PdIr3Si8 (Cmmm)

PdIr3Si8 was derived from RuCo3Si8 (Cmmm; itself made from CoSi2 by substitution) by replacing Ru by Pd, then replacing Co by Ir.

How was it computed?
The DFT code relaxed the cell in LDA, with the DFT code's soft PAW datasets, plane waves to 420 eV, Gaussian smearing of 0.1 eV. A copy was also relaxed with the machine-learned potential MACE-MPA-0.

Computing times, on virtual CPUs of a shared Intel Xeon (Granite Rapids) server
Method | k-points | One run
LDA | 5×5×9 | 79 s on 1 CPU
r2SCAN+rVV10 | 5×5×9 | 68 s on 1 CPU
MACE-MPA-0 | n/a | under 1 s on 1 CPU
One run is the wall time to compute the 12-atom cell from scratch, at fixed geometry with those k-points, plus any analysis of its bands, orbitals and charges, which differs between methods.

The density of states is a broadened average over interpolated bands, and can be 20% or more from the value at the Fermi level itself. The k-mesh alone can make changes of about 3% in the density of states, so its trend here is hardly resolved.

Where are the atoms?
{"space_group": "Cmmm (No. 65)", "abc_angstrom": [8.014, 11.316, 3.994], "angles": [90, 90, 90], "sites": [["Si", "4i", 0, 0.3751, 0], ["Si", "4i", 0, 0.1278, 0], ["Si", "8q", 0.2531, 0.1255, 0.5], ["Ir", "4e", 0.25, 0.25, 0], ["Ir", "2c", 0, 0.5, 0.5], ["Pd", "2d", 0, 0, 0.5]]}

What is known of its stability?
At 0 K, MACE-MPA-0 finds no imaginary vibration in a supercell of 24 atoms.

What does the calculation predict?
Property | LDA | MACE-MPA-0
Formation energy (eV/atom) | −0.520 | −0.433
Volume per atom (Å³) | 15.09 | 15.81
Bulk modulus (GPa) | n/a | 177
Density of states within 0.4 eV of E_F (states/eV per atom) | 0.27 | n/a

It has no band gap in LDA.